Magnetic moments of Ni2Tc2O7 (I41/amd)

The starting structure is that of Cd2Re2O7 (Fd-3m), with Cd replaced by Ni, and Re replaced by Tc.

Method
VASP relaxed the atoms and the lattice in PBE+U, with PBE PAW potentials (O, Ni_pv, Tc_pv), a 520 eV cutoff, Gaussian smearing of 0.05 eV, U = 6.2 eV on Ni d and 4×4×4 k-points along the computed cell's own vectors. r2SCAN was run once at that geometry, with no U, from the same starting spins. The spins are collinear and spin–orbit coupling is left out, so no moment has an orbital part. An atom's moment is the part within a sphere round it, so the atoms' moments needn't add up to the cell's. In a test, such moments on V to Ni lay typically 0.2 to 0.4 μB from measured ordered moments. In a test, a search of spin orders like the one below ended with antiparallel spins for three in four known antiferromagnets, and with parallel ones for seven in eight ferromagnets.

Computing times, on virtual CPUs of a shared Intel Xeon server
Method | k-points | Work | Runs | Total CPU time
PBE+U (VASP) | 4×4×4 | 1 cell of 22 atoms, relaxed | 26 | 34 h
r2SCAN (VASP) | 4×4×4 | 1 cell of 22 atoms, fixed geometry | 1 | 84 min
A total includes any relaxation, mostly from another method's geometry, and further runs for band edges, spin states, other properties or references, whose cells and meshes can differ.

A machine-learned potential finds that the relaxed structure, once disturbed, distorts and gains about 62 meV per atom or more. In a metal, r2SCAN tends to overstate moments. The PBE+U formation energy is against the pure elements, each relaxed by the same method but with no U on Ni. It includes the fitted corrections of Wang et al. (2021) that the Materials Project uses: −0.687 eV for each O and −2.541 eV for each Ni. In a test on known compounds, such values lay typically 0.05 eV per atom from measured enthalpies, and over 0.18 in one case of ten. It doesn't show whether the crystal is stable against other compounds.

Structure
The crystal is tetragonal (I41/amd). Its 22-atom cell in JSON:
{"lattice_angstrom": [[0.0, 4.998, 4.998], [4.9815, 0.0, 4.998], [4.9815, 4.998, 0.0]], "species": ["O", "O", "O", "O", "O", "O", "O", "O", "O", "O", "O", "O", "O", "O", "Ni", "Ni", "Ni", "Ni", "Tc", "Tc", "Tc", "Tc"], "fractional": [[0.5, 0.5, 0.5], [0.75, 0.75, 0.75], [0.7869, 0.7869, 0.2131], [0.0369, 0.0369, 0.4631], [0.2131, 0.7869, 0.2131], [0.1663, 0.8337, 0.8337], [0.8337, 0.1663, 0.1663], [0.7869, 0.2131, 0.7869], [0.2131, 0.2131, 0.7869], [0.4163, 0.0837, 0.0837], [0.0837, 0.4163, 0.4163], [0.4631, 0.4631, 0.0369], [0.4631, 0.0369, 0.4631], [0.0369, 0.4631, 0.0369], [0.625, 0.125, 0.625], [0.625, 0.625, 0.125], [0.125, 0.625, 0.625], [0.625, 0.625, 0.625], [0.125, 0.625, 0.125], [0.125, 0.125, 0.625], [0.625, 0.125, 0.125], [0.125, 0.125, 0.125]]}

Spin moments in μB, in the same order of atoms:
PBE+U: 0.00 0.00 0.00 0.00 0.00 0.03 −0.03 0.00 0.00 −0.03 0.03 0.00 0.00 0.00 1.79 1.79 −1.79 −1.79 −0.54 −0.54 0.54 0.54
r2SCAN: 0.00 0.00 0.00 0.00 0.00 0.05 −0.05 0.00 0.00 −0.05 0.05 0.00 0.00 0.00 −1.68 −1.68 1.68 1.68 −1.43 −1.43 1.44 1.44

Results
Net spin moment of the 22-atom cell: PBE+U gives 0.00 μB, r2SCAN gives 0.01 μB
Formation energy: PBE+U gives −1.483 eV/atom
Volume: PBE+U gives 11.31 Å³ per atom

In PBE+U the state given has antiparallel spins that cancel, and no gap or one of under 0.1 eV. Its spins started with sizes of 3 μB on Ni and 2 μB on Tc. The crystal was first relaxed from a start with parallel spins, and two other patterns of signs were then tried at that geometry. The lower lay 520 meV per atom of Ni or Tc below the first state, so it was relaxed in its turn and is the one given. The first had parallel spins, with a net moment of 9.18 μB for this cell. An order that wasn't tried may lie lower. The relaxation kept the symmetry of the atoms and their starting spins. Any distortions of under 0.02 Å were then averaged out. The crystal started in the space group Fd-3m and ended in I41/amd. That change may belong to this one state at 0 K, and need not be seen in a sample. r2SCAN reached another spin state than PBE+U did.